Relaxed structures from a DFT study of La on Al's site in AlN (P63mc)

They can include metastable forms and reference structures, such as a clean host or a free molecule. Learned potentials proposed many of the starting structures, and made any amorphous part.

A periodic cell (Al77LaN78, charge +2), relaxed in r2SCAN:
156
Lattice="10.8748 2.6908 4.9791 6.2141 5.3816 -9.9581 -1.5535 8.0724 9.9581" pbc="T T T"
N 6.216 7.125 -7.752
Al 7.824 6.228 -7.36
N 10.867 6.283 -5.55
N 4.641 6.261 -5.498
N 7.786 6.27 -5.487
Al 6.212 7.162 -4.952
Al 12.421 7.165 -4.962
Al 4.663 4.464 -4.937
Al 7.764 4.476 -4.927
Al 9.335 7.18 -4.932
N 6.218 7.173 -3.059
N 12.431 7.173 -3.056
N 15.536 7.163 -3.062
N 7.773 9.861 -3.057
N 10.878 9.869 -3.074
N 13.998 9.859 -3.072
N 4.667 4.478 -3.045
N 7.773 4.474 -3.037
N 9.334 7.175 -3.038
Al 3.11 3.59 -2.49
Al 6.217 3.577 -2.466
Al 4.665 6.281 -2.477
Al 7.767 6.276 -2.478
Al 10.882 6.272 -2.458
Al 13.979 6.261 -2.478
Al 6.218 8.963 -2.471
Al 9.33 8.974 -2.475
Al 12.422 8.971 -2.483
Al 15.482 8.914 -2.39
N 3.071 3.58 -0.576
N 6.209 3.577 -0.57
N 4.66 6.276 -0.575
N 7.761 6.273 -0.584
N 13.995 6.271 -0.585
N 6.218 8.963 -0.573
N 9.334 8.973 -0.586
N 12.436 8.986 -0.593
N 7.802 11.62 -0.581
N 4.668 11.666 -0.572
N 10.889 11.661 -0.586
N 13.995 11.662 -0.585
N 10.884 6.278 -0.538
Al 3.192 1.779 0.028
Al 4.665 4.485 0.008
Al 7.758 4.487 0.002
Al 10.88 4.482 0.036
Al 1.646 4.654 0.01
Al 3.149 7.225 0.02
Al 6.215 7.171 0.012
Al 9.302 7.187 -0.029
Al 12.46 7.197 -0.028
Al 7.779 9.845 0.01
Al 4.675 9.865 0.02
Al 10.881 9.873 0.002
Al 13.976 9.878 0.03
Al 6.262 12.476 0.028
Al 9.338 12.543 0.01
Al 12.436 12.554 0.01
N 3.098 1.785 1.917
N 1.535 4.476 1.889
N 4.644 4.479 1.906
N 7.751 4.49 1.903
N 3.112 7.175 1.912
N 6.21 7.175 1.915
N 9.278 7.22 1.859
N 12.478 7.223 1.86
N 4.661 9.869 1.917
N 7.756 9.878 1.906
N 10.876 9.875 1.903
N 13.995 9.888 1.917
N 6.216 12.552 1.921
N 9.32 12.56 1.911
N 12.431 12.554 1.907
N 15.541 12.558 1.925
N 10.878 4.522 2.017
Al 10.879 6.415 2.318
Al 9.275 3.55 2.442
Al 3.103 3.581 2.506
Al 6.199 3.583 2.495
Al 1.558 6.293 2.504
Al 4.662 6.275 2.5
Al 7.765 6.285 2.479
Al 3.11 8.969 2.506
Al 6.214 8.97 2.501
Al 9.311 9.006 2.479
Al 12.442 9.011 2.482
Al 4.663 11.654 2.52
Al 7.777 11.658 2.51
Al 10.876 11.668 2.499
Al 13.985 11.672 2.51
Al 9.332 14.345 2.513
Al 12.426 14.338 2.504
N 10.878 6.821 4.194
N 9.14 3.446 4.34
N 3.092 3.583 4.401
N 6.174 3.579 4.395
N 1.563 6.27 4.394
N 4.667 6.273 4.397
N 7.804 6.272 4.395
N 3.112 8.964 4.401
N 6.218 8.969 4.402
N 9.287 9.076 4.382
N 12.459 9.081 4.384
N 4.664 11.661 4.416
N 7.757 11.687 4.407
N 10.862 11.681 4.398
N 13.992 11.69 4.407
N 12.401 14.315 4.403
N 0 3.595 4.454
La 10.88 4.762 4.923
Al 1.567 4.491 5.018
Al 4.638 4.487 4.991
Al 7.691 4.471 4.999
Al 3.115 7.174 4.989
Al 6.21 7.176 4.985
Al 9.231 7.342 4.985
Al 1.566 9.863 4.981
Al 4.661 9.861 4.993
Al 7.731 9.917 5.003
Al 10.87 9.913 4.989
Al 12.416 12.543 5
Al 9.315 12.568 5.004
Al 13.947 15.168 5.003
N 0.005 7.15 6.871
N 3.112 7.172 6.887
N 6.229 7.17 6.88
N 9.341 7.166 6.864
N 1.571 9.871 6.883
N 4.67 9.862 6.889
N 7.77 9.869 6.899
N 10.877 9.867 6.89
N 12.425 12.544 6.901
N 9.323 12.557 6.908
Al 0.051 8.929 7.423
Al 1.567 6.269 7.483
Al 4.668 6.28 7.476
Al 7.771 6.274 7.481
Al 3.125 8.963 7.474
Al 6.218 8.963 7.478
Al 9.324 8.981 7.482
Al 7.776 11.662 7.505
Al 10.871 11.66 7.496
Al 10.875 6.338 7.58
N 0.191 8.825 9.32
N 3.149 8.959 9.374
N 6.226 8.963 9.373
N 9.329 8.958 9.371
N 7.777 11.66 9.415
N 10.872 11.656 9.408
Al 9.308 7.181 9.998
Al 7.775 9.85 9.958
Al 10.882 9.849 9.959
Al 4.689 9.86 9.976
N 7.774 9.841 11.852
N 4.664 9.864 11.874
Al 9.328 8.964 12.461

A periodic cell (Al77LaN78, charge -1, atomic moments summing to 0.4 μB), relaxed in r2SCAN:
156
Lattice="10.8748 2.6908 4.9791 6.2141 5.3816 -9.9581 -1.5535 8.0724 9.9581" pbc="T T T"
Al 7.783 6.277 -7.379
N 10.865 6.274 -5.554
N 4.616 6.256 -5.487
N 7.794 6.27 -5.493
Al 6.204 7.187 -5.022
Al 12.419 7.168 -4.976
Al 4.649 4.472 -4.939
Al 7.764 4.488 -4.94
Al 9.33 7.18 -4.944
N 6.212 7.184 -3.093
N 9.337 7.179 -3.052
N 12.429 7.175 -3.07
N 15.534 7.171 -3.054
N 7.781 9.863 -3.054
N 10.872 9.874 -3.065
N 13.977 9.86 -3.063
N 4.659 4.481 -3.048
N 7.768 4.479 -3.049
Al 3.093 3.586 -2.481
Al 6.211 3.582 -2.476
Al 4.667 6.287 -2.488
Al 7.761 6.289 -2.502
Al 10.883 6.272 -2.469
Al 13.979 6.272 -2.478
Al 6.214 8.969 -2.486
Al 9.329 8.972 -2.472
Al 12.421 8.969 -2.474
Al 15.501 8.953 -2.387
N 3.103 3.585 -0.572
N 6.214 3.581 -0.588
N 4.683 6.283 -0.58
N 7.772 6.285 -0.611
N 10.886 6.266 -0.571
N 13.982 6.276 -0.589
N 6.225 8.961 -0.578
N 9.341 8.964 -0.588
N 12.425 8.972 -0.58
N 7.82 11.599 -0.572
N 4.672 11.682 -0.568
N 10.894 11.655 -0.572
N 13.989 11.661 -0.575
Al 3.196 1.77 0.005
Al 4.668 4.486 0.006
Al 7.758 4.498 -0.018
Al 10.899 4.476 0.043
Al 1.607 4.604 0.02
Al 3.156 7.214 0.017
Al 6.237 7.169 0.026
Al 9.321 7.176 -0.018
Al 12.434 7.178 0.012
Al 7.789 9.834 0.016
Al 4.685 9.88 0.012
Al 10.879 9.863 0.019
Al 13.965 9.873 0.041
Al 6.288 12.511 0.007
Al 9.341 12.552 0.012
Al 12.439 12.561 0.015
N 7.702 4.49 1.848
N 9.291 7.232 1.848
N 3.106 1.792 1.914
N 1.553 4.496 1.923
N 4.642 4.486 1.905
N 10.939 4.453 1.947
N 3.132 7.184 1.914
N 6.243 7.165 1.929
N 12.436 7.185 1.889
N 4.676 9.874 1.913
N 7.764 9.879 1.911
N 10.879 9.873 1.918
N 13.978 9.881 1.929
N 6.218 12.573 1.914
N 9.323 12.559 1.914
N 12.43 12.56 1.912
N 15.528 12.571 1.935
N -0.016 1.808 2.275
Al 3.097 3.588 2.505
Al 6.193 3.588 2.498
Al 9.246 3.631 2.483
Al 7.838 6.242 2.528
Al 1.573 6.291 2.501
Al 4.682 6.277 2.504
Al 10.81 6.33 2.481
Al 3.124 8.973 2.499
Al 6.228 8.961 2.504
Al 9.317 8.989 2.5
Al 12.431 8.97 2.516
Al 4.668 11.669 2.506
Al 7.767 11.667 2.505
Al 10.879 11.664 2.505
Al 13.981 11.671 2.517
Al 9.326 14.351 2.507
Al 12.439 14.357 2.512
N 8.947 3.339 4.301
N 10.91 6.73 4.299
N 3.075 3.586 4.407
N 6.112 3.582 4.396
N 1.572 6.287 4.395
N 4.658 6.284 4.406
N 7.766 6.279 4.442
N 3.122 8.973 4.391
N 6.211 8.976 4.406
N 9.277 9.054 4.397
N 12.486 9.069 4.41
N 4.659 11.67 4.41
N 7.752 11.683 4.403
N 10.858 11.652 4.402
N 14.004 11.688 4.414
N 12.374 14.264 4.406
N -0.009 3.645 4.47
La 10.807 4.526 4.871
Al 1.551 4.504 5.017
Al 4.614 4.493 4.996
Al 7.66 4.452 4.984
Al 3.114 7.187 4.994
Al 6.21 7.182 5
Al 9.298 7.28 4.981
Al 1.571 9.87 4.969
Al 4.664 9.873 4.99
Al 7.743 9.904 4.997
Al 10.875 9.868 4.984
Al 12.413 12.514 5
Al 9.316 12.558 4.992
Al 13.909 15.15 5
N 1.61 9.88 6.849
N 0.02 7.128 6.852
N 3.115 7.179 6.895
N 6.216 7.18 6.9
N 9.325 7.184 6.89
N 4.68 9.867 6.883
N 7.769 9.879 6.895
N 10.882 9.864 6.889
N 12.433 12.545 6.898
N 9.326 12.554 6.892
Al 0.1 8.918 7.412
Al 1.569 6.268 7.493
Al 4.667 6.282 7.49
Al 7.775 6.277 7.477
Al 3.134 8.974 7.487
Al 6.224 8.973 7.485
Al 9.322 8.978 7.478
Al 7.773 11.668 7.495
Al 10.878 11.655 7.481
Al 10.871 6.323 7.57
N 0.323 8.795 9.244
N 3.197 8.964 9.383
N 6.242 8.972 9.379
N 9.324 8.975 9.368
N 7.78 11.673 9.391
N 10.889 11.652 9.376
Al 9.307 7.197 10.001
Al 4.706 9.871 9.982
Al 7.783 9.875 9.971
Al 10.884 9.852 9.952
N 7.771 9.869 11.848
N 4.667 9.865 11.88
Al 9.321 8.993 12.46

A periodic cell (Al77LaN78, charge +1, atomic moments summing to 0.7 μB), relaxed in r2SCAN:
156
Lattice="10.8748 2.6908 4.9791 6.2141 5.3816 -9.9581 -1.5535 8.0724 9.9581" pbc="T T T"
Al 7.815 6.269 -7.359
N 10.858 6.271 -5.556
N 4.632 6.27 -5.487
N 7.792 6.267 -5.484
Al 6.216 7.187 -4.982
Al 12.398 7.159 -4.971
Al 4.661 4.475 -4.937
Al 7.767 4.479 -4.932
Al 9.329 7.181 -4.936
N 4.663 4.483 -3.051
N 6.216 7.183 -3.072
N 12.427 7.177 -3.069
N 15.533 7.201 -3.083
N 7.778 9.869 -3.052
N 10.877 9.872 -3.071
N 13.996 9.861 -3.086
N 7.771 4.478 -3.038
N 9.337 7.181 -3.044
Al 3.108 3.591 -2.478
Al 6.212 3.581 -2.476
Al 4.666 6.287 -2.483
Al 7.766 6.288 -2.491
Al 10.879 6.273 -2.461
Al 13.975 6.278 -2.479
Al 6.215 8.973 -2.484
Al 9.328 8.974 -2.468
Al 12.42 8.969 -2.477
Al 15.497 8.955 -2.366
N 3.1 3.588 -0.576
N 6.204 3.584 -0.584
N 4.665 6.287 -0.582
N 7.762 6.294 -0.595
N 10.882 6.274 -0.554
N 13.992 6.285 -0.591
N 6.215 8.979 -0.581
N 9.333 8.966 -0.578
N 12.431 8.978 -0.586
N 7.807 11.621 -0.582
N 4.658 11.701 -0.578
N 10.885 11.656 -0.585
N 13.988 11.661 -0.584
Al 3.191 1.788 0.012
Al 4.657 4.495 0.003
Al 7.742 4.505 -0.03
Al 10.881 4.487 0.039
Al 1.586 4.563 0.013
Al 3.128 7.202 0.013
Al 6.212 7.185 0.007
Al 9.315 7.179 -0.006
Al 12.445 7.186 -0.003
Al 7.78 9.847 0.013
Al 4.67 9.879 0.009
Al 10.877 9.868 0.013
Al 13.965 9.881 0.042
Al 6.283 12.508 0.015
Al 9.34 12.554 0.009
Al 12.431 12.552 0.005
N 3.11 1.795 1.915
N 1.545 4.495 1.912
N 4.637 4.49 1.901
N 7.71 4.507 1.858
N 3.113 7.188 1.91
N 6.208 7.185 1.909
N 9.298 7.193 1.886
N 12.455 7.195 1.883
N 4.662 9.889 1.908
N 7.763 9.875 1.91
N 10.875 9.863 1.911
N 13.981 9.879 1.927
N 12.422 12.543 1.902
N 6.218 12.577 1.913
N 9.322 12.559 1.911
N 15.529 12.566 1.93
N 10.855 4.478 2.002
N 0.017 1.811 2.247
Al 9.22 3.537 2.332
Al 10.879 6.359 2.441
Al 3.092 3.591 2.502
Al 6.179 3.588 2.479
Al 1.562 6.293 2.5
Al 4.657 6.283 2.494
Al 7.76 6.285 2.478
Al 3.114 8.978 2.496
Al 6.212 8.979 2.495
Al 9.315 8.984 2.497
Al 12.434 8.983 2.508
Al 4.666 11.677 2.504
Al 7.772 11.663 2.506
Al 10.87 11.655 2.5
Al 13.979 11.669 2.511
Al 9.326 14.349 2.504
Al 12.414 14.327 2.484
N 8.877 3.337 4.2
N 10.888 6.558 4.306
N 3.074 3.585 4.403
N 6.113 3.57 4.382
N 1.566 6.286 4.397
N 4.662 6.281 4.396
N 7.786 6.261 4.393
N 3.116 8.975 4.39
N 6.215 8.974 4.396
N 9.293 9.023 4.396
N 12.454 9.028 4.403
N 4.66 11.671 4.403
N 7.755 11.673 4.404
N 10.854 11.652 4.399
N 13.988 11.684 4.409
N 12.365 14.282 4.386
N -0.009 3.631 4.469
La 10.714 4.397 4.941
Al 1.551 4.504 5.019
Al 4.602 4.494 4.993
Al 7.598 4.485 4.988
Al 3.113 7.188 4.987
Al 6.212 7.183 4.98
Al 9.298 7.262 4.985
Al 1.568 9.874 4.97
Al 4.663 9.871 4.985
Al 7.751 9.892 4.997
Al 10.872 9.872 4.991
Al 12.403 12.514 4.999
Al 9.311 12.556 4.998
Al 13.898 15.112 4.992
N 0.006 7.155 6.866
N 3.114 7.181 6.887
N 6.225 7.172 6.877
N 9.332 7.176 6.882
N 1.582 9.883 6.858
N 4.67 9.868 6.879
N 7.769 9.874 6.898
N 10.879 9.874 6.893
N 9.321 12.558 6.901
N 12.425 12.557 6.896
Al 0.069 8.942 7.423
Al 1.567 6.276 7.481
Al 4.666 6.283 7.477
Al 7.777 6.284 7.478
Al 3.124 8.974 7.476
Al 6.216 8.967 7.468
Al 9.325 8.979 7.474
Al 7.774 11.664 7.499
Al 10.87 11.663 7.493
Al 10.881 6.336 7.575
N 0.244 8.852 9.288
N 3.167 8.964 9.373
N 6.224 8.96 9.362
N 9.329 8.968 9.365
N 7.769 11.667 9.412
N 10.873 11.665 9.401
Al 7.772 9.845 9.931
Al 9.307 7.19 9.997
Al 4.689 9.866 9.964
Al 10.882 9.858 9.954
N 7.758 9.818 11.818
N 4.663 9.867 11.865
Al 9.323 8.976 12.448

A periodic cell (Al31LaN32, charge +2), relaxed in HSE06:
64
Lattice="7.7677 2.6908 -4.9791 -1.5535 8.0724 -4.9791 7.7677 2.6908 4.9791" pbc="T T T"
N 7.776 9.849 -8.051
N 4.648 9.859 -8.049
Al 6.206 8.988 -7.475
N 7.778 6.816 -5.763
N 4.715 6.251 -5.558
N 3.134 8.941 -5.569
N 9.344 9.045 -5.588
N 6.193 9.067 -5.582
N 10.856 11.627 -5.57
La 7.741 4.775 -5.067
Al 3.117 7.151 -4.986
Al 6.121 7.336 -4.962
Al 9.419 7.319 -4.959
Al 4.636 9.872 -4.959
Al 7.772 9.871 -4.966
Al 10.896 9.875 -4.96
Al 12.403 12.467 -4.956
N 1.601 4.505 -3.114
N 4.668 4.462 -3.065
N 10.865 4.455 -3.069
N 6.232 7.148 -3.084
N 9.293 7.14 -3.087
N 3.127 7.165 -3.099
N 12.396 7.167 -3.073
N 4.66 9.828 -3.082
N 7.766 9.827 -3.087
N 10.871 9.844 -3.067
N 13.931 9.895 -3.112
N 7.759 4.418 -2.82
Al 3.104 3.569 -2.483
Al 10.863 6.247 -2.491
Al 1.581 6.287 -2.505
Al 4.657 6.259 -2.494
Al 3.111 8.94 -2.483
Al 6.217 8.961 -2.479
Al 9.322 8.955 -2.483
Al 12.424 8.956 -2.487
Al 10.874 11.634 -2.481
Al 6.161 3.533 -2.394
Al 9.364 3.532 -2.399
Al 7.761 6.305 -2.381
N 1.696 0.752 -0.634
N 3.068 3.562 -0.574
N 13.816 6.117 -0.633
N 10.857 6.246 -0.603
N 4.646 6.26 -0.599
N 9.356 8.922 -0.6
N 6.217 8.955 -0.59
N 6.177 3.587 -0.509
N 9.326 3.59 -0.512
N 7.756 6.27 -0.506
Al 3.166 1.754 0.022
Al 4.63 4.487 0.019
Al 7.756 4.464 0.03
Al 10.89 4.472 0.021
Al 12.354 7.148 0.027
Al 6.169 7.172 -0.009
Al 9.35 7.162 -0.008
Al 7.804 9.78 0.012
N 10.89 4.478 1.911
N 7.757 4.512 2.018
Al 7.765 6.398 2.304
Al 6.163 3.539 2.434
Al 9.36 3.54 2.443

A periodic cell (Al31LaN32), relaxed in HSE06:
64
Lattice="7.7677 2.6908 -4.9791 -1.5535 8.0724 -4.9791 7.7677 2.6908 4.9791" pbc="T T T"
N 4.661 9.898 -8.068
N 7.777 9.883 -8.059
Al 3.122 8.97 -7.464
Al 6.211 8.997 -7.474
N 7.757 6.615 -5.704
N 4.686 6.262 -5.556
N 3.183 8.952 -5.576
N 6.202 9.042 -5.585
N 9.353 9.015 -5.578
N 10.851 11.608 -5.578
La 7.769 4.483 -4.969
Al 3.122 7.165 -4.991
Al 9.33 7.249 -4.994
Al 6.191 7.269 -4.992
Al 7.782 9.842 -4.972
Al 4.671 9.868 -4.956
Al 10.88 9.862 -4.966
Al 12.367 12.512 -4.993
N 1.585 4.504 -3.087
N 4.67 4.479 -3.079
N 10.864 4.468 -3.08
N 3.112 7.172 -3.099
N 6.221 7.17 -3.078
N 9.293 7.157 -3.09
N 12.37 7.199 -3.094
N 4.657 9.828 -3.088
N 7.772 9.819 -3.097
N 10.87 9.868 -3.068
N 13.931 9.904 -3.094
N 7.766 4.485 -2.65
Al 3.106 3.584 -2.486
Al 1.568 6.285 -2.488
Al 4.66 6.277 -2.506
Al 10.848 6.265 -2.494
Al 3.107 8.951 -2.488
Al 6.215 8.971 -2.485
Al 9.328 8.955 -2.486
Al 12.421 8.972 -2.478
Al 6.174 3.574 -2.364
Al 9.357 3.567 -2.359
Al 7.758 6.32 -2.364
N 1.853 0.723 -0.727
N 13.683 6.118 -0.724
N 3.081 3.571 -0.584
N 10.804 6.249 -0.605
N 4.652 6.282 -0.607
N 9.373 8.911 -0.597
N 6.213 9 -0.584
N 6.157 3.586 -0.483
N 9.349 3.57 -0.479
N 7.738 6.327 -0.483
Al 3.196 1.761 -0.012
Al 4.613 4.506 0.012
Al 7.757 4.49 -0.013
Al 10.902 4.482 0.008
Al 12.334 7.147 -0.013
Al 6.17 7.205 0.012
Al 9.323 7.164 0.023
Al 7.84 9.804 -0.013
N 10.918 4.504 1.883
N 7.761 4.487 1.97
Al 9.387 3.549 2.411
Al 6.14 3.557 2.416
Al 7.756 6.356 2.415

A periodic cell (Al31LaN32, charge -1, net moment 1 μB), relaxed in HSE06:
64
Lattice="7.7677 2.6908 -4.9791 -1.5535 8.0724 -4.9791 7.7677 2.6908 4.9791" pbc="T T T"
N 4.657 9.895 -8.044
N 7.769 9.882 -8.048
Al 6.207 9.003 -7.46
Al 3.129 8.962 -7.444
N 7.78 6.717 -5.661
N 3.174 8.966 -5.555
N 9.37 9.033 -5.561
N 6.186 9.063 -5.569
N 10.844 11.585 -5.561
N 4.663 6.277 -5.504
La 7.686 4.533 -5.122
Al 3.103 7.177 -4.968
Al 6.185 7.288 -4.972
Al 9.35 7.277 -4.963
Al 7.785 9.85 -4.977
Al 12.354 12.481 -4.963
Al 4.659 9.895 -4.936
Al 10.892 9.856 -4.934
N 1.548 4.494 -3.072
N 4.639 4.486 -3.06
N 10.862 4.475 -3.069
N 3.094 7.183 -3.08
N 6.202 7.194 -3.06
N 9.295 7.164 -3.064
N 12.342 7.188 -3.111
N 7.784 9.812 -3.1
N 4.65 9.866 -3.072
N 13.927 9.934 -3.111
N 10.896 9.854 -3.032
N 7.739 4.501 -2.727
Al 3.076 3.579 -2.481
Al 1.555 6.279 -2.47
Al 4.644 6.287 -2.498
Al 10.842 6.268 -2.481
Al 3.107 8.968 -2.47
Al 6.206 9 -2.481
Al 9.338 8.954 -2.465
Al 6.168 3.588 -2.383
Al 9.325 3.585 -2.406
Al 7.744 6.318 -2.383
Al 12.486 8.936 -2.43
N 1.855 0.722 -0.727
N 13.608 6.048 -0.681
N 3.071 3.57 -0.583
N 4.653 6.282 -0.6
N 10.779 6.256 -0.59
N 9.357 8.912 -0.576
N 6.21 9.008 -0.583
N 6.157 3.599 -0.503
N 9.351 3.57 -0.526
N 7.729 6.321 -0.503
Al 3.175 1.763 0
Al 4.61 4.501 0.008
Al 7.767 4.485 -0.017
Al 10.897 4.477 0.003
Al 12.316 7.143 0.007
Al 6.174 7.21 0.008
Al 9.295 7.162 0.043
Al 7.828 9.821 0
N 7.817 4.456 1.925
N 10.93 4.497 1.879
Al 9.407 3.538 2.411
Al 6.133 3.635 2.475
Al 7.687 6.325 2.475

A periodic cell (Al31LaN32, charge +1, net moment 1 μB), relaxed in HSE06:
64
Lattice="7.7677 2.6908 -4.9791 -1.5535 8.0724 -4.9791 7.7677 2.6908 4.9791" pbc="T T T"
N 4.674 9.908 -8.058
N 7.789 9.884 -8.052
Al 3.123 8.975 -7.455
Al 6.232 8.999 -7.465
N 7.781 6.556 -5.662
N 4.709 6.26 -5.556
N 3.171 8.961 -5.572
N 6.217 9.034 -5.578
N 9.354 9.009 -5.571
N 10.847 11.615 -5.582
La 7.646 4.431 -5.032
Al 0.087 7.132 -4.975
Al 3.132 7.177 -4.986
Al 9.345 7.242 -4.979
Al 6.213 7.273 -4.974
Al 4.676 9.857 -4.968
Al 7.79 9.855 -4.964
Al 10.88 9.854 -4.963
Al 12.376 12.415 -4.95
N 1.593 4.504 -3.088
N 4.688 4.482 -3.072
N 10.881 4.476 -3.072
N 3.125 7.167 -3.096
N 6.233 7.178 -3.071
N 9.307 7.174 -3.079
N 12.374 7.206 -3.097
N 4.664 9.82 -3.094
N 7.782 9.838 -3.083
N 10.885 9.879 -3.067
N 13.957 9.905 -3.086
N 7.778 4.493 -2.737
Al 3.111 3.586 -2.473
Al 0.007 3.673 -2.546
Al 1.579 6.287 -2.482
Al 4.675 6.29 -2.493
Al 10.847 6.271 -2.504
Al 3.109 8.944 -2.499
Al 6.231 8.975 -2.485
Al 9.339 8.966 -2.484
Al 12.435 8.984 -2.484
Al 9.361 3.577 -2.384
Al 7.775 6.319 -2.386
Al 6.194 3.584 -2.349
N 13.538 6.022 -0.776
N 1.795 0.777 -0.68
N 3.101 3.585 -0.582
N 10.81 6.247 -0.607
N 4.667 6.295 -0.598
N 9.379 8.93 -0.594
N 6.227 9.01 -0.579
N 6.18 3.593 -0.472
N 9.343 3.577 -0.498
N 7.754 6.32 -0.5
Al 3.185 1.78 0.001
Al 4.622 4.517 0.005
Al 7.774 4.498 0
Al 10.886 4.476 0.015
Al 6.197 7.2 0.016
Al 9.319 7.178 0.02
Al 12.26 7.194 0.03
N 10.918 4.506 1.889
N 7.756 4.487 1.998
Al 6.135 3.551 2.297
Al 9.396 3.558 2.437

A periodic cell (Al31LaN32, charge -2), relaxed in HSE06:
64
Lattice="7.7677 2.6908 -4.9791 -1.5535 8.0724 -4.9791 7.7677 2.6908 4.9791" pbc="T T T"
N 4.657 9.899 -8.034
N 7.772 9.886 -8.049
Al 6.207 9.02 -7.458
Al 3.151 8.942 -7.433
N 7.781 6.75 -5.629
N 9.386 9.031 -5.554
N 6.181 9.075 -5.562
N 10.854 11.573 -5.555
N 4.643 6.288 -5.455
N 3.178 8.974 -5.541
La 7.683 4.535 -5.171
Al 3.091 7.184 -4.956
Al 6.176 7.295 -4.959
Al 9.356 7.276 -4.951
Al 7.795 9.845 -4.982
Al 12.358 12.476 -4.951
Al 10.906 9.848 -4.908
Al 4.658 9.919 -4.918
N 12.281 7.161 -3.156
N 13.921 10.001 -3.156
N 1.508 4.475 -3.058
N 10.86 4.47 -3.07
N 3.076 7.193 -3.07
N 9.29 7.162 -3.055
N 7.81 9.791 -3.107
N 4.647 9.91 -3.058
N 4.615 4.488 -3.049
N 6.188 7.212 -3.049
N 10.931 9.834 -3.008
N 7.731 4.505 -2.764
Al 3.047 3.569 -2.491
Al 1.545 6.261 -2.464
Al 4.631 6.295 -2.504
Al 10.827 6.259 -2.479
Al 9.367 8.945 -2.454
Al 3.118 8.985 -2.464
Al 6.2 9.029 -2.49
Al 6.162 3.597 -2.405
Al 9.319 3.588 -2.431
Al 7.733 6.319 -2.405
Al 12.614 8.862 -2.384
N 1.877 0.709 -0.733
N 3.059 3.562 -0.6
N 9.365 3.562 -0.559
N 13.582 6.031 -0.649
N 4.654 6.282 -0.611
N 10.766 6.253 -0.583
N 9.352 8.905 -0.563
N 6.212 9.022 -0.6
N 6.161 3.61 -0.527
N 7.722 6.313 -0.527
Al 3.175 1.766 0.002
Al 4.602 4.495 -0.014
Al 7.785 4.475 -0.028
Al 10.906 4.47 -0.003
Al 12.305 7.147 0.02
Al 6.176 7.22 -0.014
Al 7.825 9.82 0.002
Al 9.274 7.151 0.06
N 7.908 4.404 1.866
N 10.961 4.485 1.872
Al 9.447 3.514 2.403
Al 6.136 3.779 2.509
Al 7.563 6.252 2.508

A periodic cell (Al31LaN32, charge -4), relaxed in HSE06:
64
Lattice="7.7677 2.6908 -4.9791 -1.5535 8.0724 -4.9791 7.7677 2.6908 4.9791" pbc="T T T"
N 4.608 9.848 -7.97
N 7.797 9.704 -7.795
Al 2.989 8.983 -7.359
Al 6.17 8.958 -7.406
N 0.555 8.648 -6.224
N 7.724 6.695 -5.641
N 4.655 6.28 -5.51
N 3.129 8.968 -5.459
N 6.113 9.014 -5.546
N 9.438 8.953 -5.511
N 10.946 11.566 -5.512
La 8.042 4.327 -5.399
Al 7.779 9.791 -5.128
Al 4.566 4.472 -4.92
Al 3.093 7.183 -4.918
Al 9.314 7.182 -4.886
Al 6.176 7.262 -4.92
Al 4.628 9.888 -4.922
Al 10.899 9.852 -4.879
Al 12.419 12.558 -4.885
Al 0.064 7.319 -4.85
N 7.747 9.729 -3.264
N 1.583 4.47 -3.059
N 12.379 7.228 -3.075
N 4.687 9.847 -3.06
N 13.912 9.882 -3.075
N 4.636 4.496 -3.024
N 3.126 7.164 -3.027
N 6.192 7.19 -3.024
N 9.31 7.23 -2.991
N 10.85 9.88 -2.983
Al 9.335 3.578 -2.792
N 11.028 4.54 -2.818
N 7.719 4.513 -2.631
Al 3.084 3.535 -2.456
Al -0.012 3.664 -2.505
Al 6.247 9.015 -2.456
Al 6.188 3.573 -2.425
Al 1.609 6.218 -2.394
Al 4.669 6.273 -2.436
Al 7.767 6.309 -2.423
Al 10.862 6.321 -2.427
Al 3.186 8.952 -2.394
Al 12.405 8.982 -2.432
Al 9.249 9.065 -2.379
N 13.597 6.106 -0.662
N 3.075 3.541 -0.558
N 10.784 6.342 -0.567
N 6.237 9.018 -0.559
N 6.12 3.574 -0.521
N 4.669 6.272 -0.543
N 7.732 6.366 -0.521
N 9.332 8.949 -0.479
N 9.353 3.569 -0.433
Al 7.743 4.498 -0.164
Al 10.945 4.511 -0.148
Al 4.601 4.473 0.029
Al 6.194 7.232 0.029
Al 3.015 1.664 0.128
Al 9.286 7.192 0.058
N 10.983 4.571 1.715
N 7.698 4.525 1.837
Al 9.401 3.541 2.02
Al 6.141 3.559 2.474

A periodic cell (Al31LaN32, charge -3, net moment 1 μB), relaxed in HSE06:
64
Lattice="7.7677 2.6908 -4.9791 -1.5535 8.0724 -4.9791 7.7677 2.6908 4.9791" pbc="T T T"
N 4.649 9.88 -8.02
N 7.774 9.872 -8.037
Al 3.137 8.943 -7.419
Al 6.205 9.005 -7.448
N 0.398 8.737 -5.724
N 7.748 6.808 -5.608
N 6.168 9.087 -5.558
N 4.637 6.289 -5.452
N 3.186 8.978 -5.529
N 9.395 9.027 -5.546
N 10.859 11.563 -5.546
La 7.743 4.496 -5.269
Al 0.056 7.123 -4.961
Al 3.083 7.186 -4.952
Al 7.792 9.84 -4.986
Al 6.164 7.306 -4.933
Al 9.33 7.267 -4.932
Al 10.905 9.846 -4.893
Al 4.658 9.938 -4.919
Al 12.351 12.5 -4.931
N 1.505 4.476 -3.058
N 10.871 4.474 -3.057
N 3.072 7.194 -3.063
N 12.303 7.164 -3.149
N 7.808 9.794 -3.112
N 4.643 9.911 -3.058
N 13.928 9.978 -3.148
N 4.592 4.493 -3.03
N 6.171 7.228 -3.03
N 9.301 7.176 -3.042
N 10.927 9.834 -2.993
N 7.735 4.502 -2.77
Al 3.026 3.557 -2.472
Al 1.544 6.255 -2.451
Al 4.626 6.297 -2.49
Al 10.838 6.266 -2.469
Al 3.122 8.987 -2.45
Al 6.199 9.053 -2.472
Al 6.167 3.598 -2.443
Al 9.313 3.591 -2.446
Al 7.733 6.312 -2.443
Al 12.616 8.858 -2.374
Al 9.357 8.953 -2.44
N 3.049 3.562 -0.582
N 6.144 3.613 -0.558
N 9.374 3.555 -0.577
N 13.51 6.027 -0.627
N 4.648 6.283 -0.598
N 7.709 6.324 -0.558
N 10.746 6.256 -0.579
N 9.351 8.893 -0.55
N 6.205 9.028 -0.582
Al 7.779 4.477 -0.068
Al 3.178 1.768 0.018
Al 4.602 4.493 -0.01
Al 10.908 4.474 -0.006
Al 12.287 7.149 0.047
Al 6.175 7.218 -0.01
Al 9.256 7.138 0.06
N 7.895 4.413 1.79
N 10.957 4.484 1.868
Al 9.419 3.529 2.404
Al 6.16 3.754 2.539
Al 7.594 6.24 2.537
